Relaxed structures: Ca2SiO4

The amount of Ni in Ca2SiO4 was varied, by putting it in place of one Ca atom in cells of 35 and 14 atoms. In each cell the atoms and the lattice relaxed.

Ca2SiO4 (I4/mmm), relaxed in revPBE0:
{"group": "I4/mmm", "cell": {"a": 3.586, "c": 11.678}, "sites": [["Ca", "4e", 0, 0, 0.3543], ["O", "4c", 0, 0.5, 0], ["O", "4e", 0, 0, 0.1546], ["Si", "2a", 0, 0, 0]]}

Ni substituting for Ca in Ca2SiO4 (I4/mmm), 10% Ni, spin-polarized, relaxed in HSE06:
{"group": "I4", "cell": {"a": 7.922, "c": 11.634}, "sites": [["Ca", "2a", 0, 0, 0.9527], ["Ca", "8c", 0.0963, 0.2958, 0.4538], ["Ca", "8c", 0.1118, 0.303, 0.7458], ["Ni", "2a", 0, 0, 0.2685], ["O", "2a", 0, 0, 0.4466], ["O", "2a", 0, 0, 0.7592], ["O", "4b", 0, 0.5, 0.1114], ["O", "8c", 0.0905, 0.2692, 0.2531], ["O", "8c", 0.0987, 0.798, 0.6058], ["O", "8c", 0.1008, 0.313, 0.9426], ["O", "8c", 0.1024, 0.7974, 0.0865], ["Si", "2a", 0, 0, 0.6069], ["Si", "8c", 0.0968, 0.2955, 0.0982]]}

Ni substituting for Ca in Ca2SiO4 (I4/mmm), 10% Ni, spin-polarized, relaxed in PBEsol:
{"group": "I4", "cell": {"a": 7.92, "c": 11.595}, "sites": [["Ca", "2a", 0, 0, 0.9527], ["Ca", "8c", 0.0957, 0.2946, 0.4531], ["Ca", "8c", 0.1133, 0.3033, 0.7461], ["Ni", "2a", 0, 0, 0.2703], ["O", "2a", 0, 0, 0.4466], ["O", "2a", 0, 0, 0.7608], ["O", "4b", 0, 0.5, 0.1125], ["O", "8c", 0.0901, 0.2683, 0.2539], ["O", "8c", 0.0981, 0.7976, 0.6065], ["O", "8c", 0.1011, 0.3143, 0.9414], ["O", "8c", 0.103, 0.7967, 0.0852], ["Si", "2a", 0, 0, 0.6081], ["Si", "8c", 0.0966, 0.2957, 0.0979]]}

Ni substituting for Ca in Ca2SiO4 (I4/mmm), 10% Ni, spin-polarized, relaxed in r2SCAN:
{"group": "I4", "cell": {"a": 7.917, "c": 11.654}, "sites": [["Ca", "2a", 0, 0, 0.9526], ["Ca", "8c", 0.0966, 0.2957, 0.4534], ["Ca", "8c", 0.1107, 0.3031, 0.7461], ["Ni", "2a", 0, 0, 0.2691], ["O", "2a", 0, 0, 0.4456], ["O", "2a", 0, 0, 0.7592], ["O", "4b", 0, 0.5, 0.1106], ["O", "8c", 0.0911, 0.2711, 0.2536], ["O", "8c", 0.0987, 0.7982, 0.6053], ["O", "8c", 0.1007, 0.312, 0.9424], ["O", "8c", 0.1023, 0.7975, 0.0873], ["Si", "2a", 0, 0, 0.607], ["Si", "8c", 0.0969, 0.2955, 0.0982]]}

Ni substituting for Ca in Ca2SiO4 (I4/mmm), 10% Ni, spin-polarized, relaxed in revPBE0:
{"group": "I4", "cell": {"a": 7.965, "c": 11.688}, "sites": [["Ca", "2a", 0, 0, 0.9528], ["Ca", "8c", 0.0961, 0.2957, 0.454], ["Ca", "8c", 0.1121, 0.3031, 0.7456], ["Ni", "2a", 0, 0, 0.2682], ["O", "2a", 0, 0, 0.4469], ["O", "2a", 0, 0, 0.7591], ["O", "4b", 0, 0.5, 0.1117], ["O", "8c", 0.0904, 0.2689, 0.2527], ["O", "8c", 0.0988, 0.7981, 0.606], ["O", "8c", 0.1009, 0.3133, 0.943], ["O", "8c", 0.1024, 0.7974, 0.0862], ["Si", "2a", 0, 0, 0.6072], ["Si", "8c", 0.0968, 0.2954, 0.0981]]}

Ni substituting for Ca in Ca2SiO4 (I4/mmm), 25% Ni, spin-polarized, relaxed in HSE06:
14
Lattice="3.5379 3.5528 -0.0515 3.5369 -3.5518 -0.057 -1.6796 -1.7809 -5.7436" pbc="T T T"
Si 1.808 -1.784 -5.77
Si 5.355 -1.761 -5.848
O 3.57 -1.584 -5.776
O 1.578 0.012 -5.776
O 0.01 -1.968 -5.698
Ca 3.582 -3.519 -4.135
Ca 3.609 -0.026 -4.077
O 1.827 -1.79 -3.987
O 5.337 -1.754 -3.942
Ni 2.334 1.79 -1.911
O 3.421 -3.667 -1.843
O 3.401 0.129 -1.812
Ca 1.819 -1.765 -1.704
O 3.631 -1.777 -0.109

Ni substituting for Ca in Ca2SiO4 (I4/mmm), 25% Ni, spin-polarized, relaxed in PBEsol:
14
Lattice="3.549 3.5513 -0.0646 3.5483 -3.5505 -0.0727 -1.6611 -1.7823 -5.7258" pbc="T T T"
Si 5.386 -1.761 -5.857
Si 1.827 -1.784 -5.753
O 3.594 -1.577 -5.761
O 0.021 -1.98 -5.661
Ca 3.622 -3.512 -4.15
Ca 3.658 -0.038 -4.067
O 1.854 -1.762 -3.966
O 5.35 -1.784 -3.949
Ni 2.463 1.784 -2.023
O 3.422 -3.638 -1.862
O 3.405 0.101 -1.819
Ca 1.824 -1.759 -1.698
O 3.618 -1.775 -0.078
O 3.246 1.792 -0.087

Ni substituting for Ca in Ca2SiO4 (I4/mmm), 25% Ni, spin-polarized, relaxed in r2SCAN:
14
Lattice="3.5309 3.5471 -0.0504 3.5305 -3.5466 -0.0564 -1.6779 -1.7784 -5.7642" pbc="T T T"
Si 1.804 -1.782 -5.789
O 3.562 -1.575 -5.791
O 1.566 0.012 -5.804
O 0.009 -1.972 -5.717
Ca 3.573 -3.516 -4.142
Ca 3.6 -0.024 -4.081
O 1.821 -1.783 -3.997
O 5.323 -1.757 -3.95
O 3.417 -3.656 -1.851
Ni 2.33 1.785 -1.929
O 3.401 0.124 -1.818
Ca 1.81 -1.763 -1.714
O 3.63 -1.774 -0.104
Si 7.021 0.02 -0.107

Ni substituting for Ca in Ca2SiO4 (I4/mmm), 25% Ni, spin-polarized, relaxed in revPBE0:
14
Lattice="3.5602 3.5721 -0.0533 3.5595 -3.5713 -0.0586 -1.6877 -1.7905 -5.7649" pbc="T T T"
Si 5.392 -1.771 -5.872
Si 1.823 -1.794 -5.793
O 3.594 -1.598 -5.801
O 1.595 0.013 -5.796
O 0.011 -1.976 -5.722
Ca 3.605 -3.537 -4.156
Ca 3.635 -0.026 -4.097
O 1.841 -1.802 -4.006
O 5.374 -1.762 -3.962
Ni 2.353 1.8 -1.915
O 3.442 -3.687 -1.849
O 3.422 0.13 -1.818
Ca 1.832 -1.774 -1.709
O 3.648 -1.787 -0.11
